Relaxed structures: TiAu

A uniaxial stress strained TiAu along [001]. Positive strain is tensile. The atoms and the rest of the lattice relaxed, so that the only stress is the imposed one.

TiAu (P4/nmm), relaxed in LDA (GPAW):
{"group": "P4/nmm", "origin": 2, "cell": {"a": 3.283, "c": 5.966}, "sites": [["Au", "2c", 0.25, 0.25, 0.3597], ["Ti", "2c", 0.25, 0.25, 0.8656]]}

TiAu (P4/nmm), relaxed in r2SCAN-L (VASP):
{"group": "P4/nmm", "origin": 2, "cell": {"a": 3.335, "c": 6.141}, "sites": [["Au", "2c", 0.25, 0.25, 0.3594], ["Ti", "2c", 0.25, 0.25, 0.866]]}

TiAu (P4/nmm), relaxed in SCAN (VASP):
{"group": "P4/nmm", "origin": 2, "cell": {"a": 3.32, "c": 5.987}, "sites": [["Au", "2c", 0.25, 0.25, 0.36], ["Ti", "2c", 0.25, 0.25, 0.8617]]}

TiAu (P4/nmm), relaxed in vdW-DF (SIESTA):
{"group": "P4/nmm", "origin": 2, "cell": {"a": 3.366, "c": 6.31}, "sites": [["Au", "2c", 0.25, 0.25, 0.3567], ["Ti", "2c", 0.25, 0.25, 0.869]]}

TiAu (P4/nmm), -1.6% uniaxial strain along [001], relaxed in r2SCAN (VASP):
{"group": "P4/nmm", "origin": 2, "cell": {"a": 3.348, "c": 5.993}, "sites": [["Au", "2c", 0.25, 0.25, 0.3613], ["Ti", "2c", 0.25, 0.25, 0.8631]]}

TiAu (P4/nmm), -1.6% uniaxial strain along [001], relaxed in PBEsol (Quantum ESPRESSO):
{"group": "P4/nmm", "origin": 2, "cell": {"a": 3.327, "c": 5.911}, "sites": [["Au", "2c", 0.25, 0.25, 0.362], ["Ti", "2c", 0.25, 0.25, 0.8635]]}

TiAu (P4/nmm), -1.6% uniaxial strain along [001], relaxed in LDA (GPAW):
{"group": "P4/nmm", "origin": 2, "cell": {"a": 3.304, "c": 5.871}, "sites": [["Au", "2c", 0.25, 0.25, 0.3603], ["Ti", "2c", 0.25, 0.25, 0.8644]]}

TiAu (P4/nmm), -1.6% uniaxial strain along [001], relaxed in r2SCAN-L (VASP):
{"group": "P4/nmm", "origin": 2, "cell": {"a": 3.356, "c": 6.043}, "sites": [["Au", "2c", 0.25, 0.25, 0.3602], ["Ti", "2c", 0.25, 0.25, 0.8648]]}

TiAu (P4/nmm), -1.6% uniaxial strain along [001], relaxed in SCAN (VASP):
{"group": "P4/nmm", "origin": 2, "cell": {"a": 3.342, "c": 5.891}, "sites": [["Au", "2c", 0.25, 0.25, 0.3605], ["Ti", "2c", 0.25, 0.25, 0.8601]]}

TiAu (P4/nmm), -1.6% uniaxial strain along [001], relaxed in vdW-DF (SIESTA):
{"group": "P4/nmm", "origin": 2, "cell": {"a": 3.387, "c": 6.203}, "sites": [["Au", "2c", 0.25, 0.25, 0.3573], ["Ti", "2c", 0.25, 0.25, 0.8678]]}

TiAu (P4/nmm), -0.8% uniaxial strain along [001], relaxed in r2SCAN (VASP):
{"group": "P4/nmm", "origin": 2, "cell": {"a": 3.338, "c": 6.042}, "sites": [["Au", "2c", 0.25, 0.25, 0.3609], ["Ti", "2c", 0.25, 0.25, 0.8636]]}

TiAu (P4/nmm), -0.8% uniaxial strain along [001], relaxed in PBEsol (Quantum ESPRESSO):
{"group": "P4/nmm", "origin": 2, "cell": {"a": 3.316, "c": 5.959}, "sites": [["Au", "2c", 0.25, 0.25, 0.3617], ["Ti", "2c", 0.25, 0.25, 0.864]]}

TiAu (P4/nmm), -0.8% uniaxial strain along [001], relaxed in LDA (GPAW):
{"group": "P4/nmm", "origin": 2, "cell": {"a": 3.293, "c": 5.919}, "sites": [["Au", "2c", 0.25, 0.25, 0.36], ["Ti", "2c", 0.25, 0.25, 0.865]]}

TiAu (P4/nmm), -0.8% uniaxial strain along [001], relaxed in r2SCAN-L (VASP):
{"group": "P4/nmm", "origin": 2, "cell": {"a": 3.346, "c": 6.092}, "sites": [["Au", "2c", 0.25, 0.25, 0.3598], ["Ti", "2c", 0.25, 0.25, 0.8654]]}

TiAu (P4/nmm), -0.8% uniaxial strain along [001], relaxed in SCAN (VASP):
{"group": "P4/nmm", "origin": 2, "cell": {"a": 3.332, "c": 5.939}, "sites": [["Au", "2c", 0.25, 0.25, 0.3603], ["Ti", "2c", 0.25, 0.25, 0.8605]]}

TiAu (P4/nmm), -0.8% uniaxial strain along [001], relaxed in vdW-DF (SIESTA):
{"group": "P4/nmm", "origin": 2, "cell": {"a": 3.377, "c": 6.254}, "sites": [["Au", "2c", 0.25, 0.25, 0.357], ["Ti", "2c", 0.25, 0.25, 0.8683]]}

TiAu (P4/nmm), +0.8% uniaxial strain along [001], relaxed in r2SCAN (VASP):
{"group": "P4/nmm", "origin": 2, "cell": {"a": 3.317, "c": 6.14}, "sites": [["Au", "2c", 0.25, 0.25, 0.3603], ["Ti", "2c", 0.25, 0.25, 0.8646]]}

TiAu (P4/nmm), +0.8% uniaxial strain along [001], relaxed in PBEsol (Quantum ESPRESSO):
{"group": "P4/nmm", "origin": 2, "cell": {"a": 3.296, "c": 6.055}, "sites": [["Au", "2c", 0.25, 0.25, 0.361], ["Ti", "2c", 0.25, 0.25, 0.865]]}

TiAu (P4/nmm), +0.8% uniaxial strain along [001], relaxed in LDA (GPAW):
{"group": "P4/nmm", "origin": 2, "cell": {"a": 3.272, "c": 6.014}, "sites": [["Au", "2c", 0.25, 0.25, 0.3593], ["Ti", "2c", 0.25, 0.25, 0.8662]]}

TiAu (P4/nmm), +0.8% uniaxial strain along [001], relaxed in r2SCAN-L (VASP):
{"group": "P4/nmm", "origin": 2, "cell": {"a": 3.324, "c": 6.19}, "sites": [["Au", "2c", 0.25, 0.25, 0.359], ["Ti", "2c", 0.25, 0.25, 0.8667]]}

TiAu (P4/nmm), +0.8% uniaxial strain along [001], relaxed in SCAN (VASP):
{"group": "P4/nmm", "origin": 2, "cell": {"a": 3.309, "c": 6.035}, "sites": [["Au", "2c", 0.25, 0.25, 0.3598], ["Ti", "2c", 0.25, 0.25, 0.862]]}

TiAu (P4/nmm), +0.8% uniaxial strain along [001], relaxed in vdW-DF (SIESTA):
{"group": "P4/nmm", "origin": 2, "cell": {"a": 3.357, "c": 6.355}, "sites": [["Au", "2c", 0.25, 0.25, 0.3564], ["Ti", "2c", 0.25, 0.25, 0.8696]]}

TiAu (P4/nmm), +1.6% uniaxial strain along [001], relaxed in r2SCAN (VASP):
{"group": "P4/nmm", "origin": 2, "cell": {"a": 3.306, "c": 6.188}, "sites": [["Au", "2c", 0.25, 0.25, 0.3599], ["Ti", "2c", 0.25, 0.25, 0.8652]]}

TiAu (P4/nmm), +1.6% uniaxial strain along [001], relaxed in PBEsol (Quantum ESPRESSO):
{"group": "P4/nmm", "origin": 2, "cell": {"a": 3.286, "c": 6.103}, "sites": [["Au", "2c", 0.25, 0.25, 0.3607], ["Ti", "2c", 0.25, 0.25, 0.8655]]}

TiAu (P4/nmm), +1.6% uniaxial strain along [001], relaxed in LDA (GPAW):
{"group": "P4/nmm", "origin": 2, "cell": {"a": 3.262, "c": 6.062}, "sites": [["Au", "2c", 0.25, 0.25, 0.359], ["Ti", "2c", 0.25, 0.25, 0.8667]]}

TiAu (P4/nmm), +1.6% uniaxial strain along [001], relaxed in r2SCAN-L (VASP):
{"group": "P4/nmm", "origin": 2, "cell": {"a": 3.313, "c": 6.239}, "sites": [["Au", "2c", 0.25, 0.25, 0.3585], ["Ti", "2c", 0.25, 0.25, 0.8675]]}

TiAu (P4/nmm), +1.6% uniaxial strain along [001], relaxed in SCAN (VASP):
{"group": "P4/nmm", "origin": 2, "cell": {"a": 3.299, "c": 6.083}, "sites": [["Au", "2c", 0.25, 0.25, 0.3594], ["Ti", "2c", 0.25, 0.25, 0.8627]]}

TiAu (P4/nmm), +1.6% uniaxial strain along [001], relaxed in vdW-DF (SIESTA):
{"group": "P4/nmm", "origin": 2, "cell": {"a": 3.346, "c": 6.405}, "sites": [["Au", "2c", 0.25, 0.25, 0.3563], ["Ti", "2c", 0.25, 0.25, 0.87]]}

TiAu (P4/nmm), +1.6% uniaxial strain along [001], other dimensions held, relaxed in r2SCAN (VASP):
{"group": "P4/nmm", "origin": 2, "cell": {"a": 3.327, "c": 6.188}, "sites": [["Au", "2c", 0.25, 0.25, 0.3599], ["Ti", "2c", 0.25, 0.25, 0.8646]]}

TiAu (P4/nmm), +1.6% uniaxial strain along [001], other dimensions held, relaxed in PBEsol (Quantum ESPRESSO):
{"group": "P4/nmm", "origin": 2, "cell": {"a": 3.306, "c": 6.103}, "sites": [["Au", "2c", 0.25, 0.25, 0.3607], ["Ti", "2c", 0.25, 0.25, 0.8648]]}

TiAu (P4/nmm), +1.6% uniaxial strain along [001], other dimensions held, relaxed in LDA (GPAW):
{"group": "P4/nmm", "origin": 2, "cell": {"a": 3.283, "c": 6.062}, "sites": [["Au", "2c", 0.25, 0.25, 0.359], ["Ti", "2c", 0.25, 0.25, 0.866]]}

TiAu (P4/nmm), +1.6% uniaxial strain along [001], other dimensions held, relaxed in r2SCAN-L (VASP):
{"group": "P4/nmm", "origin": 2, "cell": {"a": 3.335, "c": 6.239}, "sites": [["Au", "2c", 0.25, 0.25, 0.3584], ["Ti", "2c", 0.25, 0.25, 0.8669]]}

TiAu (P4/nmm), +1.6% uniaxial strain along [001], other dimensions held, relaxed in SCAN (VASP):
{"group": "P4/nmm", "origin": 2, "cell": {"a": 3.32, "c": 6.083}, "sites": [["Au", "2c", 0.25, 0.25, 0.3593], ["Ti", "2c", 0.25, 0.25, 0.862]]}

TiAu (P4/nmm), +1.6% uniaxial strain along [001], other dimensions held, relaxed in vdW-DF (SIESTA):
{"group": "P4/nmm", "origin": 2, "cell": {"a": 3.367, "c": 6.405}, "sites": [["Au", "2c", 0.25, 0.25, 0.3563], ["Ti", "2c", 0.25, 0.25, 0.8696]]}
